Relaxed structures: Cs4RbAuO2Se

In Cs4RbAuO2Se, every Se atom was replaced by S or Te. Each began in the structure of Cs4RbAuO2Se, and the atoms and the lattice relaxed within its symmetry.

Cs4RbAuO2Se (P4/mmm), relaxed in r2SCAN (VASP):
{"group": "P4/mmm", "cell": {"a": 5.924, "c": 9.41}, "sites": [["Au", "1b", 0, 0, 0.5], ["Cs", "4i", 0, 0.5, 0.2565], ["O", "2g", 0, 0, 0.2865], ["Rb", "1a", 0, 0, 0], ["Se", "1c", 0.5, 0.5, 0]]}

Cs4RbAuO2Se (P4/mmm), relaxed in PBEsol (VASP):
{"group": "P4/mmm", "cell": {"a": 5.849, "c": 9.309}, "sites": [["Au", "1b", 0, 0, 0.5], ["Cs", "4i", 0, 0.5, 0.2554], ["O", "2g", 0, 0, 0.2856], ["Rb", "1a", 0, 0, 0], ["Se", "1c", 0.5, 0.5, 0]]}

Cs4RbAuO2Se (P4/mmm), relaxed in AM05 (SIESTA):
{"group": "P4/mmm", "cell": {"a": 5.858, "c": 9.392}, "sites": [["Au", "1b", 0, 0, 0.5], ["Cs", "4i", 0, 0.5, 0.2573], ["O", "2g", 0, 0, 0.2858], ["Rb", "1a", 0, 0, 0], ["Se", "1c", 0.5, 0.5, 0]]}

Cs4RbAuO2S (P4/mmm), relaxed in PBEsol (VASP):
{"group": "P4/mmm", "cell": {"a": 5.803, "c": 9.262}, "sites": [["Au", "1b", 0, 0, 0.5], ["Cs", "4i", 0, 0.5, 0.2486], ["O", "2g", 0, 0, 0.2848], ["Rb", "1a", 0, 0, 0], ["S", "1c", 0.5, 0.5, 0]]}

Cs4RbAuO2S (P4/mmm), relaxed in HSE06 (VASP):
{"group": "P4/mmm", "cell": {"a": 5.887, "c": 9.382}, "sites": [["Au", "1b", 0, 0, 0.5], ["Cs", "4i", 0, 0.5, 0.2488], ["O", "2g", 0, 0, 0.2867], ["Rb", "1a", 0, 0, 0], ["S", "1c", 0.5, 0.5, 0]]}

Cs4RbAuO2S (P4/mmm), relaxed in AM05 (SIESTA):
{"group": "P4/mmm", "cell": {"a": 5.81, "c": 9.339}, "sites": [["Au", "1b", 0, 0, 0.5], ["Cs", "4i", 0, 0.5, 0.2514], ["O", "2g", 0, 0, 0.2848], ["Rb", "1a", 0, 0, 0], ["S", "1c", 0.5, 0.5, 0]]}

Cs4RbAuO2Te (P4/mmm), relaxed in PBEsol (VASP):
{"group": "P4/mmm", "cell": {"a": 5.927, "c": 9.414}, "sites": [["Au", "1b", 0, 0, 0.5], ["Cs", "4i", 0, 0.5, 0.2668], ["O", "2g", 0, 0, 0.2876], ["Rb", "1a", 0, 0, 0], ["Te", "1c", 0.5, 0.5, 0]]}

Cs4RbAuO2Te (P4/mmm), relaxed in HSE06 (VASP):
{"group": "P4/mmm", "cell": {"a": 6.017, "c": 9.561}, "sites": [["Au", "1b", 0, 0, 0.5], ["Cs", "4i", 0, 0.5, 0.2658], ["O", "2g", 0, 0, 0.2901], ["Rb", "1a", 0, 0, 0], ["Te", "1c", 0.5, 0.5, 0]]}

Cs4RbAuO2Te (P4/mmm), held on the lattice of Cs4RbAuO2Se, relaxed in r2SCAN (VASP):
{"group": "P4/mmm", "cell": {"a": 5.924, "c": 9.411}, "sites": [["Au", "1b", 0, 0, 0.5], ["Cs", "4i", 0, 0.5, 0.2688], ["O", "2g", 0, 0, 0.2869], ["Rb", "1a", 0, 0, 0], ["Te", "1c", 0.5, 0.5, 0]]}

Cs4RbAuO2Te (P4/mmm), held on the lattice of Cs4RbAuO2Se, relaxed in PBEsol (VASP):
{"group": "P4/mmm", "cell": {"a": 5.849, "c": 9.309}, "sites": [["Au", "1b", 0, 0, 0.5], ["Cs", "4i", 0, 0.5, 0.2674], ["O", "2g", 0, 0, 0.286], ["Rb", "1a", 0, 0, 0], ["Te", "1c", 0.5, 0.5, 0]]}

Cs4RbAuO2Te (P4/mmm), held on the lattice of Cs4RbAuO2Se, relaxed in HSE06 (VASP):
{"group": "P4/mmm", "cell": {"a": 5.932, "c": 9.435}, "sites": [["Au", "1b", 0, 0, 0.5], ["Cs", "4i", 0, 0.5, 0.2663], ["O", "2g", 0, 0, 0.2881], ["Rb", "1a", 0, 0, 0], ["Te", "1c", 0.5, 0.5, 0]]}
